Relaxed structures: FeNi9Cu2

In FeNi9Cu2, every Cu atom was replaced by Li, Zn or Pd. Each began in the structure of FeNi9Cu2, and the atoms and the lattice relaxed within its symmetry.

FeNi9Li2 (P4/mmm), spin-polarized, relaxed in PBEsol (VASP):
{"group": "P4/mmm", "cell": {"a": 3.482, "c": 10.349}, "sites": [["Fe", "1a", 0, 0, 0], ["Li", "2g", 0, 0, 0.3344], ["Ni", "1c", 0.5, 0.5, 0], ["Ni", "2e", 0, 0.5, 0.5], ["Ni", "2h", 0.5, 0.5, 0.3338], ["Ni", "4i", 0, 0.5, 0.1656]]}

FeNi9Pd2 (P4/mmm), spin-polarized, relaxed in PBEsol (VASP):
{"group": "P4/mmm", "cell": {"a": 3.558, "c": 10.636}, "sites": [["Fe", "1a", 0, 0, 0], ["Ni", "1c", 0.5, 0.5, 0], ["Ni", "2e", 0, 0.5, 0.5], ["Ni", "2h", 0.5, 0.5, 0.3281], ["Ni", "4i", 0, 0.5, 0.158], ["Pd", "2g", 0, 0, 0.3314]]}

FeNi9Li2 (P4/mmm), held on the lattice of FeNi9Cu2, spin-polarized, relaxed in r2SCAN (VASP):
{"group": "P4/mmm", "cell": {"a": 3.512, "c": 10.475}, "sites": [["Fe", "1a", 0, 0, 0], ["Li", "2g", 0, 0, 0.3349], ["Ni", "1c", 0.5, 0.5, 0], ["Ni", "2e", 0, 0.5, 0.5], ["Ni", "2h", 0.5, 0.5, 0.3344], ["Ni", "4i", 0, 0.5, 0.1663]]}

FeNi9Li2 (P4/mmm), held on the lattice of FeNi9Cu2, spin-polarized, relaxed in PBEsol (VASP):
{"group": "P4/mmm", "cell": {"a": 3.489, "c": 10.428}, "sites": [["Fe", "1a", 0, 0, 0], ["Li", "2g", 0, 0, 0.3341], ["Ni", "1c", 0.5, 0.5, 0], ["Ni", "2e", 0, 0.5, 0.5], ["Ni", "2h", 0.5, 0.5, 0.3336], ["Ni", "4i", 0, 0.5, 0.1651]]}
